Relaxed structures: Hf3S2Se3Te

Biaxial strain was applied to Hf3S2Se3Te in the (0001) plane. Positive strain is tensile. Indices refer to the conventional cell of the ordered crystal (P3m1). The atoms and the rest of the lattice relaxed, so that the only stress is the imposed one.

Hf3S2Se3Te (P3m1), relaxed in rev-vdW-DF2 (CP2K):
{"group": "P3m1", "cell": {"a": 3.723, "c": 18.451}, "sites": [["Hf", "1a", 0, 0, 0.0032], ["Hf", "1a", 0, 0, 0.3238], ["Hf", "1a", 0, 0, 0.6576], ["S", "1c", "2/3", "1/3", 0.2496], ["S", "1c", "2/3", "1/3", 0.9285], ["Se", "1b", "1/3", "2/3", 0.0903], ["Se", "1b", "1/3", "2/3", 0.4113], ["Se", "1c", "2/3", "1/3", 0.574], ["Te", "1b", "1/3", "2/3", 0.7616]]}

Hf3S2Se3Te (P3m1), -1.2% biaxial strain in the (0001) plane, relaxed in r2SCAN+D3(BJ) (VASP):
{"group": "P3m1", "cell": {"a": 3.687, "c": 18.731}, "sites": [["Hf", "1a", 0, 0, 0.0035], ["Hf", "1a", 0, 0, 0.3253], ["Hf", "1a", 0, 0, 0.6568], ["S", "1c", "2/3", "1/3", 0.2517], ["S", "1c", "2/3", "1/3", 0.9295], ["Se", "1b", "1/3", "2/3", 0.0888], ["Se", "1b", "1/3", "2/3", 0.4108], ["Se", "1c", "2/3", "1/3", 0.5749], ["Te", "1b", "1/3", "2/3", 0.7586]]}

Hf3S2Se3Te (P3m1), -1.2% biaxial strain in the (0001) plane, relaxed in PBE+D3(BJ) (VASP):
{"group": "P3m1", "cell": {"a": 3.641, "c": 18.388}, "sites": [["Hf", "1a", 0, 0, 0.0029], ["Hf", "1a", 0, 0, 0.3252], ["Hf", "1a", 0, 0, 0.657], ["S", "1c", "2/3", "1/3", 0.2486], ["S", "1c", "2/3", "1/3", 0.9256], ["Se", "1b", "1/3", "2/3", 0.0918], ["Se", "1b", "1/3", "2/3", 0.4145], ["Se", "1c", "2/3", "1/3", 0.5713], ["Te", "1b", "1/3", "2/3", 0.7631]]}

Hf3S2Se3Te (P3m1), -1.2% biaxial strain in the (0001) plane, relaxed in rev-vdW-DF2 (CP2K):
{"group": "P3m1", "cell": {"a": 3.678, "c": 18.568}, "sites": [["Hf", "1a", 0, 0, 0.0037], ["Hf", "1a", 0, 0, 0.3238], ["Hf", "1a", 0, 0, 0.6574], ["S", "1c", "2/3", "1/3", 0.2489], ["S", "1c", "2/3", "1/3", 0.9282], ["Se", "1b", "1/3", "2/3", 0.0911], ["Se", "1b", "1/3", "2/3", 0.4116], ["Se", "1c", "2/3", "1/3", 0.5732], ["Te", "1b", "1/3", "2/3", 0.7622]]}

Hf3S2Se3Te (P3m1), +1.2% biaxial strain in the (0001) plane, relaxed in r2SCAN+D3(BJ) (VASP):
{"group": "P3m1", "cell": {"a": 3.776, "c": 18.52}, "sites": [["Hf", "1a", 0, 0, 0.0033], ["Hf", "1a", 0, 0, 0.3251], ["Hf", "1a", 0, 0, 0.6569], ["S", "1c", "2/3", "1/3", 0.253], ["S", "1c", "2/3", "1/3", 0.9309], ["Se", "1b", "1/3", "2/3", 0.0876], ["Se", "1b", "1/3", "2/3", 0.4095], ["Se", "1c", "2/3", "1/3", 0.5763], ["Te", "1b", "1/3", "2/3", 0.7575]]}

Hf3S2Se3Te (P3m1), +1.2% biaxial strain in the (0001) plane, relaxed in PBE+D3(BJ) (VASP):
{"group": "P3m1", "cell": {"a": 3.729, "c": 18.213}, "sites": [["Hf", "1a", 0, 0, 0.0027], ["Hf", "1a", 0, 0, 0.325], ["Hf", "1a", 0, 0, 0.6569], ["S", "1c", "2/3", "1/3", 0.25], ["S", "1c", "2/3", "1/3", 0.9272], ["Se", "1b", "1/3", "2/3", 0.0905], ["Se", "1b", "1/3", "2/3", 0.4131], ["Se", "1c", "2/3", "1/3", 0.5728], ["Te", "1b", "1/3", "2/3", 0.7618]]}

Hf3S2Se3Te (P3m1), +1.2% biaxial strain in the (0001) plane, relaxed in rev-vdW-DF2 (CP2K):
{"group": "P3m1", "cell": {"a": 3.767, "c": 18.323}, "sites": [["Hf", "1a", 0, 0, 0.0037], ["Hf", "1a", 0, 0, 0.3236], ["Hf", "1a", 0, 0, 0.6573], ["S", "1c", "2/3", "1/3", 0.25], ["S", "1c", "2/3", "1/3", 0.9296], ["Se", "1b", "1/3", "2/3", 0.0904], ["Se", "1b", "1/3", "2/3", 0.4106], ["Se", "1c", "2/3", "1/3", 0.5742], ["Te", "1b", "1/3", "2/3", 0.7607]]}

Hf3S2Se3Te (P3m1), +2.4% biaxial strain in the (0001) plane, relaxed in r2SCAN+D3(BJ) (VASP):
{"group": "P3m1", "cell": {"a": 3.821, "c": 18.406}, "sites": [["Hf", "1a", 0, 0, 0.0032], ["Hf", "1a", 0, 0, 0.3249], ["Hf", "1a", 0, 0, 0.6569], ["S", "1c", "2/3", "1/3", 0.2537], ["S", "1c", "2/3", "1/3", 0.9317], ["Se", "1b", "1/3", "2/3", 0.087], ["Se", "1b", "1/3", "2/3", 0.4089], ["Se", "1c", "2/3", "1/3", 0.5769], ["Te", "1b", "1/3", "2/3", 0.757]]}

Hf3S2Se3Te (P3m1), +2.4% biaxial strain in the (0001) plane, relaxed in PBE+D3(BJ) (VASP):
{"group": "P3m1", "cell": {"a": 3.773, "c": 18.104}, "sites": [["Hf", "1a", 0, 0, 0.0025], ["Hf", "1a", 0, 0, 0.3249], ["Hf", "1a", 0, 0, 0.657], ["S", "1c", "2/3", "1/3", 0.2507], ["S", "1c", "2/3", "1/3", 0.9278], ["Se", "1b", "1/3", "2/3", 0.0898], ["Se", "1b", "1/3", "2/3", 0.4125], ["Se", "1c", "2/3", "1/3", 0.5736], ["Te", "1b", "1/3", "2/3", 0.7611]]}

Hf3S2Se3Te (P3m1), +2.4% biaxial strain in the (0001) plane, relaxed in rev-vdW-DF2 (CP2K):
{"group": "P3m1", "cell": {"a": 3.811, "c": 18.203}, "sites": [["Hf", "1a", 0, 0, 0.0034], ["Hf", "1a", 0, 0, 0.3235], ["Hf", "1a", 0, 0, 0.6573], ["S", "1c", "2/3", "1/3", 0.2506], ["S", "1c", "2/3", "1/3", 0.9301], ["Se", "1b", "1/3", "2/3", 0.0898], ["Se", "1b", "1/3", "2/3", 0.4101], ["Se", "1c", "2/3", "1/3", 0.5747], ["Te", "1b", "1/3", "2/3", 0.7603]]}

Hf3S2Se3Te (P3m1), +2.4% biaxial strain in the (0001) plane, other dimensions held, relaxed in r2SCAN+D3(BJ) (VASP):
{"group": "P3m1", "cell": {"a": 3.821, "c": 18.624}, "sites": [["Hf", "1a", 0, 0, 0.0032], ["Hf", "1a", 0, 0, 0.3251], ["Hf", "1a", 0, 0, 0.6568], ["S", "1c", "2/3", "1/3", 0.2546], ["S", "1c", "2/3", "1/3", 0.9325], ["Se", "1b", "1/3", "2/3", 0.0862], ["Se", "1b", "1/3", "2/3", 0.4082], ["Se", "1c", "2/3", "1/3", 0.5776], ["Te", "1b", "1/3", "2/3", 0.7559]]}

Hf3S2Se3Te (P3m1), +2.4% biaxial strain in the (0001) plane, other dimensions held, relaxed in PBE+D3(BJ) (VASP):
{"group": "P3m1", "cell": {"a": 3.773, "c": 18.309}, "sites": [["Hf", "1a", 0, 0, 0.0024], ["Hf", "1a", 0, 0, 0.3251], ["Hf", "1a", 0, 0, 0.657], ["S", "1c", "2/3", "1/3", 0.2517], ["S", "1c", "2/3", "1/3", 0.9285], ["Se", "1b", "1/3", "2/3", 0.0889], ["Se", "1b", "1/3", "2/3", 0.4119], ["Se", "1c", "2/3", "1/3", 0.5744], ["Te", "1b", "1/3", "2/3", 0.7601]]}

Hf3S2Se3Te (P3m1), +2.4% biaxial strain in the (0001) plane, other dimensions held, relaxed in rev-vdW-DF2 (CP2K):
{"group": "P3m1", "cell": {"a": 3.811, "c": 18.45}, "sites": [["Hf", "1a", 0, 0, 0.0036], ["Hf", "1a", 0, 0, 0.3235], ["Hf", "1a", 0, 0, 0.6573], ["S", "1c", "2/3", "1/3", 0.2515], ["S", "1c", "2/3", "1/3", 0.9311], ["Se", "1b", "1/3", "2/3", 0.089], ["Se", "1b", "1/3", "2/3", 0.4091], ["Se", "1c", "2/3", "1/3", 0.5757], ["Te", "1b", "1/3", "2/3", 0.7592]]}
